Relaxed structures: YCu3Ga2

In YCu3Ga2, one Ga atom in 12 was replaced by Al, Zn or Sn. All runs used one cell of 36 atoms, in which the atoms and the lattice relaxed.

YCu3Ga2 (P6/mmm), relaxed in r2SCAN:
{"group": "P6/mmm", "cell": {"a": 5.25, "c": 3.93}, "sites": [["Cu", "3g", 0, 0.5, 0.5], ["Ga", "2c", "1/3", "2/3", 0], ["Y", "1a", 0, 0, 0]]}

YCu3Ga2 (P6/mmm), relaxed in PBEsol:
{"group": "P6/mmm", "cell": {"a": 5.21, "c": 3.92}, "sites": [["Cu", "3g", 0, 0.5, 0.5], ["Ga", "2c", "1/3", "2/3", 0], ["Y", "1a", 0, 0, 0]]}

YCu3Ga2 (P6/mmm), relaxed in HSE06:
{"group": "P6/mmm", "cell": {"a": 5.288, "c": 3.977}, "sites": [["Cu", "3g", 0, 0.5, 0.5], ["Ga", "2c", "1/3", "2/3", 0], ["Y", "1a", 0, 0, 0]]}

Al substituting for Ga in YCu3Ga2 (P6/mmm), 1 in 12, relaxed in r2SCAN:
{"group": "R32", "cell": {"a": 9.091, "c": 23.593}, "sites": [["Al", "3a", 0, 0, 0], ["Cu", "18f", 0.0001, 0.1671, 0.7497], ["Cu", "18f", 0.0003, 0.1657, 0.0837], ["Cu", "18f", 0.0003, 0.1671, 0.5834], ["Ga", "3b", 0, 0, 0.5], ["Ga", "6c", 0, 0, 0.1672], ["Ga", "6c", 0, 0, 0.3335], ["Ga", "9d", 0, 0.3265, 0], ["Ga", "9e", 0, 0.3329, 0.5], ["Y", "9d", 0, 0.6613, 0], ["Y", "9e", 0, 0.6662, 0.5]]}

Al substituting for Ga in YCu3Ga2 (P6/mmm), 1 in 12, relaxed in PBEsol:
{"group": "R32", "cell": {"a": 9.024, "c": 23.533}, "sites": [["Al", "3b", 0, 0, 0.5], ["Cu", "18f", 0.0001, 0.1672, 0.2497], ["Cu", "18f", 0.0003, 0.1658, 0.5838], ["Cu", "18f", 0.0004, 0.1671, 0.0835], ["Ga", "3a", 0, 0, 0], ["Ga", "6c", 0, 0, 0.1665], ["Ga", "6c", 0, 0, 0.3327], ["Ga", "9d", 0, 0.3329, 0], ["Ga", "9e", 0, 0.3268, 0.5], ["Y", "9d", 0, 0.6662, 0], ["Y", "9e", 0, 0.6612, 0.5]]}

Al substituting for Ga in YCu3Ga2 (P6/mmm), 1 in 12, relaxed in HSE06:
{"group": "R32", "cell": {"a": 9.158, "c": 23.868}, "sites": [["Al", "3a", 0, 0, 0], ["Cu", "18f", 0.0003, 0.1657, 0.0836], ["Cu", "18f", 0.0003, 0.1672, 0.7497], ["Cu", "18f", 0.0005, 0.1673, 0.5835], ["Ga", "3b", 0, 0, 0.5], ["Ga", "6c", 0, 0, 0.1671], ["Ga", "6c", 0, 0, 0.3335], ["Ga", "9d", 0, 0.327, 0], ["Ga", "9e", 0, 0.3328, 0.5], ["Y", "9d", 0, 0.6616, 0], ["Y", "9e", 0, 0.666, 0.5]]}

Zn substituting for Ga in YCu3Ga2 (P6/mmm), 1 in 12, relaxed in r2SCAN:
{"group": "R32", "cell": {"a": 9.08, "c": 23.618}, "sites": [["Cu", "18f", 0, 0.1667, 0.25], ["Cu", "18f", 0.0001, 0.1666, 0.9164], ["Cu", "18f", 0.0002, 0.1667, 0.4166], ["Ga", "3b", 0, 0, 0.5], ["Ga", "6c", 0, 0, 0.1666], ["Ga", "6c", 0, 0, 0.3333], ["Ga", "9d", 0, 0.3316, 0], ["Ga", "9e", 0, 0.3329, 0.5], ["Y", "9d", 0, 0.6686, 0], ["Y", "9e", 0, 0.6668, 0.5], ["Zn", "3a", 0, 0, 0]]}

Zn substituting for Ga in YCu3Ga2 (P6/mmm), 1 in 12, relaxed in PBEsol:
{"group": "R32", "cell": {"a": 9.003, "c": 23.591}, "sites": [["Cu", "18f", 0.0001, 0.1668, 0.25], ["Cu", "18f", 0.0002, 0.1666, 0.9164], ["Cu", "18f", 0.0003, 0.1668, 0.4166], ["Ga", "3b", 0, 0, 0.5], ["Ga", "6c", 0, 0, 0.1667], ["Ga", "6c", 0, 0, 0.3333], ["Ga", "9d", 0, 0.3317, 0], ["Ga", "9e", 0, 0.3331, 0.5], ["Y", "9d", 0, 0.6688, 0], ["Y", "9e", 0, 0.6669, 0.5], ["Zn", "3a", 0, 0, 0]]}

Zn substituting for Ga in YCu3Ga2 (P6/mmm), 1 in 12, relaxed in HSE06:
{"group": "R32", "cell": {"a": 9.146, "c": 23.933}, "sites": [["Cu", "18f", 0, 0.1667, 0.2501], ["Cu", "18f", 0.0001, 0.1671, 0.4162], ["Cu", "18f", 0.0002, 0.1666, 0.9166], ["Ga", "3a", 0, 0, 0], ["Ga", "6c", 0, 0, 0.1668], ["Ga", "6c", 0, 0, 0.3335], ["Ga", "9d", 0, 0.3324, 0], ["Ga", "9e", 0, 0.3315, 0.5], ["Y", "9d", 0, 0.6666, 0], ["Y", "9e", 0, 0.6682, 0.5], ["Zn", "3b", 0, 0, 0.5]]}

Sn substituting for Ga in YCu3Ga2 (P6/mmm), 1 in 12, relaxed in r2SCAN:
{"group": "R32", "cell": {"a": 9.148, "c": 23.671}, "sites": [["Cu", "18f", 0.0001, 0.1659, 0.9164], ["Cu", "18f", 0.0005, 0.1712, 0.5863], ["Cu", "18f", 0.0005, 0.1671, 0.7503], ["Ga", "3a", 0, 0, 0], ["Ga", "6c", 0, 0, 0.1667], ["Ga", "6c", 0, 0, 0.3323], ["Ga", "9d", 0, 0.3294, 0], ["Ga", "9e", 0, 0.3323, 0.5], ["Sn", "3b", 0, 0, 0.5], ["Y", "9d", 0, 0.6648, 0], ["Y", "9e", 0, 0.6591, 0.5]]}

Sn substituting for Ga in YCu3Ga2 (P6/mmm), 1 in 12, relaxed in PBEsol:
{"group": "R32", "cell": {"a": 9.078, "c": 23.613}, "sites": [["Cu", "18f", 0, 0.1659, 0.9163], ["Cu", "18f", 0.0005, 0.171, 0.5863], ["Cu", "18f", 0.0005, 0.1671, 0.7503], ["Ga", "3a", 0, 0, 0], ["Ga", "6c", 0, 0, 0.1668], ["Ga", "6c", 0, 0, 0.3322], ["Ga", "9d", 0, 0.3292, 0], ["Ga", "9e", 0, 0.332, 0.5], ["Sn", "3b", 0, 0, 0.5], ["Y", "9d", 0, 0.6647, 0], ["Y", "9e", 0, 0.659, 0.5]]}

Sn substituting for Ga in YCu3Ga2 (P6/mmm), 1 in 12, relaxed in HSE06:
{"group": "R32", "cell": {"a": 9.215, "c": 23.937}, "sites": [["Cu", "18f", 0.0001, 0.1669, 0.2504], ["Cu", "18f", 0.0004, 0.1662, 0.5836], ["Cu", "18f", 0.0005, 0.1706, 0.0861], ["Ga", "3b", 0, 0, 0.5], ["Ga", "6c", 0, 0, 0.1679], ["Ga", "6c", 0, 0, 0.3333], ["Ga", "9d", 0, 0.3325, 0], ["Ga", "9e", 0, 0.3299, 0.5], ["Sn", "3a", 0, 0, 0], ["Y", "9d", 0, 0.6596, 0], ["Y", "9e", 0, 0.6649, 0.5]]}
